Relaxed structures: WAl2

Hydrostatic pressure was applied to WAl2. The atoms and the lattice relaxed at each pressure.

WAl2 (Cmcm), relaxed in optB86b-vdW (VASP):
{"group": "Cmcm", "cell": {"a": 3.715, "b": 13.242, "c": 3.685}, "sites": [["Al", "4c", 0, 0.2521, 0.25], ["Al", "4c", 0, 0.4302, 0.75], ["W", "4c", 0, 0.0959, 0.75]]}

WAl2 (Cmcm), relaxed in r2SCAN+rVV10+SOC (our DFT code):
{"group": "Cmcm", "cell": {"a": 3.708, "b": 13.138, "c": 3.673}, "sites": [["Al", "4c", 0, 0.2521, 0.25], ["Al", "4c", 0, 0.4296, 0.75], ["W", "4c", 0, 0.0953, 0.75]]}

WAl2 (Cmcm), relaxed in HSE06 (our DFT code):
{"group": "Cmcm", "cell": {"a": 3.692, "b": 13.246, "c": 3.672}, "sites": [["Al", "4c", 0, 0.2525, 0.25], ["Al", "4c", 0, 0.4308, 0.75], ["W", "4c", 0, 0.0963, 0.75]]}

WAl2 (Cmcm), relaxed in optB88-vdW (CP2K):
{"group": "Cmcm", "cell": {"a": 3.716, "b": 13.355, "c": 3.701}, "sites": [["Al", "4c", 0, 0.252, 0.25], ["Al", "4c", 0, 0.4317, 0.75], ["W", "4c", 0, 0.0966, 0.75]]}

WAl2 (Cmcm), at 1.5 GPa, relaxed in r2SCAN (our DFT code):
{"group": "Cmcm", "cell": {"a": 3.7, "b": 13.149, "c": 3.668}, "sites": [["Al", "4c", 0, 0.2522, 0.25], ["Al", "4c", 0, 0.4297, 0.75], ["W", "4c", 0, 0.0955, 0.75]]}

WAl2 (Cmcm), at 1.5 GPa, relaxed in PBEsol (our DFT code):
{"group": "Cmcm", "cell": {"a": 3.701, "b": 13.112, "c": 3.657}, "sites": [["Al", "4c", 0, 0.2521, 0.25], ["Al", "4c", 0, 0.4294, 0.75], ["W", "4c", 0, 0.0951, 0.75]]}

WAl2 (Cmcm), at 1.5 GPa, relaxed in optB86b-vdW (VASP):
{"group": "Cmcm", "cell": {"a": 3.707, "b": 13.195, "c": 3.673}, "sites": [["Al", "4c", 0, 0.2521, 0.25], ["Al", "4c", 0, 0.43, 0.75], ["W", "4c", 0, 0.0958, 0.75]]}

WAl2 (Cmcm), at 1.5 GPa, relaxed in r2SCAN+rVV10+SOC (our DFT code):
{"group": "Cmcm", "cell": {"a": 3.701, "b": 13.095, "c": 3.661}, "sites": [["Al", "4c", 0, 0.2521, 0.25], ["Al", "4c", 0, 0.4293, 0.75], ["W", "4c", 0, 0.0952, 0.75]]}

WAl2 (Cmcm), at 1.5 GPa, relaxed in HSE06 (our DFT code):
{"group": "Cmcm", "cell": {"a": 3.683, "b": 13.203, "c": 3.661}, "sites": [["Al", "4c", 0, 0.2525, 0.25], ["Al", "4c", 0, 0.4307, 0.75], ["W", "4c", 0, 0.0962, 0.75]]}

WAl2 (Cmcm), at 3 GPa, relaxed in r2SCAN (our DFT code):
{"group": "Cmcm", "cell": {"a": 3.692, "b": 13.106, "c": 3.657}, "sites": [["Al", "4c", 0, 0.2522, 0.25], ["Al", "4c", 0, 0.4295, 0.75], ["W", "4c", 0, 0.0954, 0.75]]}

WAl2 (Cmcm), at 3 GPa, relaxed in PBEsol (our DFT code):
{"group": "Cmcm", "cell": {"a": 3.694, "b": 13.07, "c": 3.646}, "sites": [["Al", "4c", 0, 0.2521, 0.25], ["Al", "4c", 0, 0.4291, 0.75], ["W", "4c", 0, 0.095, 0.75]]}

WAl2 (Cmcm), at 3 GPa, relaxed in optB86b-vdW (VASP):
{"group": "Cmcm", "cell": {"a": 3.699, "b": 13.151, "c": 3.661}, "sites": [["Al", "4c", 0, 0.2521, 0.25], ["Al", "4c", 0, 0.4298, 0.75], ["W", "4c", 0, 0.0957, 0.75]]}

WAl2 (Cmcm), at 3 GPa, relaxed in r2SCAN+rVV10+SOC (our DFT code):
{"group": "Cmcm", "cell": {"a": 3.693, "b": 13.053, "c": 3.65}, "sites": [["Al", "4c", 0, 0.2521, 0.25], ["Al", "4c", 0, 0.4291, 0.75], ["W", "4c", 0, 0.0951, 0.75]]}

WAl2 (Cmcm), at 3 GPa, relaxed in HSE06 (our DFT code):
{"group": "Cmcm", "cell": {"a": 3.676, "b": 13.163, "c": 3.649}, "sites": [["Al", "4c", 0, 0.2525, 0.25], ["Al", "4c", 0, 0.4304, 0.75], ["W", "4c", 0, 0.0961, 0.75]]}

WAl2 (Cmcm), at 6 GPa, relaxed in r2SCAN (our DFT code):
{"group": "Cmcm", "cell": {"a": 3.678, "b": 13.024, "c": 3.635}, "sites": [["Al", "4c", 0, 0.2522, 0.25], ["Al", "4c", 0, 0.429, 0.75], ["W", "4c", 0, 0.0952, 0.75]]}

WAl2 (Cmcm), at 6 GPa, relaxed in PBEsol (our DFT code):
{"group": "Cmcm", "cell": {"a": 3.68, "b": 12.987, "c": 3.623}, "sites": [["Al", "4c", 0, 0.2521, 0.25], ["Al", "4c", 0, 0.4287, 0.75], ["W", "4c", 0, 0.0949, 0.75]]}

WAl2 (Cmcm), at 6 GPa, relaxed in optB86b-vdW (VASP):
{"group": "Cmcm", "cell": {"a": 3.685, "b": 13.066, "c": 3.639}, "sites": [["Al", "4c", 0, 0.2521, 0.25], ["Al", "4c", 0, 0.4293, 0.75], ["W", "4c", 0, 0.0955, 0.75]]}

WAl2 (Cmcm), at 6 GPa, relaxed in r2SCAN+rVV10+SOC (our DFT code):
{"group": "Cmcm", "cell": {"a": 3.679, "b": 12.974, "c": 3.628}, "sites": [["Al", "4c", 0, 0.2521, 0.25], ["Al", "4c", 0, 0.4286, 0.75], ["W", "4c", 0, 0.0949, 0.75]]}

WAl2 (Cmcm), at 6 GPa, relaxed in HSE06 (our DFT code):
{"group": "Cmcm", "cell": {"a": 3.662, "b": 13.085, "c": 3.628}, "sites": [["Al", "4c", 0, 0.2525, 0.25], ["Al", "4c", 0, 0.4301, 0.75], ["W", "4c", 0, 0.096, 0.75]]}

WAl2 (Cmcm), at 6 GPa, relaxed in optB88-vdW (CP2K):
{"group": "Cmcm", "cell": {"a": 3.684, "b": 13.161, "c": 3.652}, "sites": [["Al", "4c", 0, 0.252, 0.25], ["Al", "4c", 0, 0.4307, 0.75], ["W", "4c", 0, 0.0962, 0.75]]}
